Relaxed structures: In3GaO6

Biaxial strain was applied to In3GaO6 in the (0001) plane. Positive strain is tensile. The atoms and the rest of the lattice relaxed, so that the only stress is the imposed one.

In3GaO6 (R3), relaxed in LDA (Quantum ESPRESSO):
{"group": "R3", "cell": {"a": 5.331, "c": 14.037}, "sites": [["Ga", "3a", 0, 0, 0.8527], ["In", "3a", 0, 0, 0.1417], ["In", "3a", 0, 0, 0.3582], ["In", "3a", 0, 0, 0.6378], ["O", "9b", 0.0397, 0.3444, 0.9158], ["O", "9b", 0.0512, 0.6739, 0.4207]]}

In3GaO6 (R3), -1% biaxial strain in the (0001) plane, relaxed in PBEsol (VASP):
{"group": "R3", "cell": {"a": 5.338, "c": 14.374}, "sites": [["Ga", "3a", 0, 0, 0.8518], ["In", "3a", 0, 0, 0.143], ["In", "3a", 0, 0, 0.3571], ["In", "3a", 0, 0, 0.6388], ["O", "9b", 0.0397, 0.3432, 0.9156], ["O", "9b", 0.0514, 0.6742, 0.4208]]}

In3GaO6 (R3), -1% biaxial strain in the (0001) plane, relaxed in r2SCAN (VASP):
{"group": "R3", "cell": {"a": 5.337, "c": 14.397}, "sites": [["Ga", "3a", 0, 0, 0.8513], ["In", "3a", 0, 0, 0.1432], ["In", "3a", 0, 0, 0.3567], ["In", "3a", 0, 0, 0.6391], ["O", "9b", 0.039, 0.3424, 0.9156], ["O", "9b", 0.0509, 0.6746, 0.4209]]}

In3GaO6 (R3), +1% biaxial strain in the (0001) plane, relaxed in PBEsol (VASP):
{"group": "R3", "cell": {"a": 5.446, "c": 14.091}, "sites": [["Ga", "3a", 0, 0, 0.8532], ["In", "3a", 0, 0, 0.1411], ["In", "3a", 0, 0, 0.3587], ["In", "3a", 0, 0, 0.6375], ["O", "9b", 0.0393, 0.3439, 0.9157], ["O", "9b", 0.0514, 0.6738, 0.4208]]}

In3GaO6 (R3), +1% biaxial strain in the (0001) plane, relaxed in r2SCAN (VASP):
{"group": "R3", "cell": {"a": 5.444, "c": 14.126}, "sites": [["Ga", "3a", 0, 0, 0.8526], ["In", "3a", 0, 0, 0.1414], ["In", "3a", 0, 0, 0.3584], ["In", "3a", 0, 0, 0.6378], ["O", "9b", 0.0387, 0.3431, 0.9157], ["O", "9b", 0.051, 0.6742, 0.4209]]}

In3GaO6 (R3), +2% biaxial strain in the (0001) plane, relaxed in PBEsol (VASP):
{"group": "R3", "cell": {"a": 5.5, "c": 13.957}, "sites": [["Ga", "3a", 0, 0, 0.8538], ["In", "3a", 0, 0, 0.1403], ["In", "3a", 0, 0, 0.3595], ["In", "3a", 0, 0, 0.637], ["O", "9b", 0.039, 0.3442, 0.9158], ["O", "9b", 0.0513, 0.6737, 0.4207]]}

In3GaO6 (R3), +2% biaxial strain in the (0001) plane, relaxed in LDA (Quantum ESPRESSO):
{"group": "R3", "cell": {"a": 5.438, "c": 13.757}, "sites": [["Ga", "3a", 0, 0, 0.146], ["In", "3a", 0, 0, 0.3635], ["In", "3a", 0, 0, 0.6402], ["In", "3a", 0, 0, 0.8602], ["O", "9b", 0.0069, 0.7178, 0.246], ["O", "9b", 0.0115, 0.3725, 0.4174]]}

In3GaO6 (R3), +2% biaxial strain in the (0001) plane, relaxed in r2SCAN (VASP):
{"group": "R3", "cell": {"a": 5.498, "c": 13.99}, "sites": [["Ga", "3a", 0, 0, 0.1463], ["In", "3a", 0, 0, 0.3626], ["In", "3a", 0, 0, 0.6409], ["In", "3a", 0, 0, 0.8597], ["O", "9b", 0.0074, 0.7176, 0.2459], ["O", "9b", 0.0101, 0.3718, 0.4176]]}

In3GaO6 (R3), +2% biaxial strain in the (0001) plane, other dimensions held, relaxed in PBEsol (VASP):
{"group": "R3", "cell": {"a": 5.5, "c": 14.23}, "sites": [["Ga", "3a", 0, 0, 0.8532], ["In", "3a", 0, 0, 0.1418], ["In", "3a", 0, 0, 0.3587], ["In", "3a", 0, 0, 0.6384], ["O", "9b", 0.0386, 0.3442, 0.9154], ["O", "9b", 0.0508, 0.6733, 0.4206]]}

In3GaO6 (R3), +2% biaxial strain in the (0001) plane, other dimensions held, relaxed in r2SCAN (VASP):
{"group": "R3", "cell": {"a": 5.498, "c": 14.259}, "sites": [["Ga", "3a", 0, 0, 0.1472], ["In", "3a", 0, 0, 0.3614], ["In", "3a", 0, 0, 0.6416], ["In", "3a", 0, 0, 0.8581], ["O", "9b", 0.007, 0.717, 0.246], ["O", "9b", 0.0101, 0.3714, 0.4179]]}
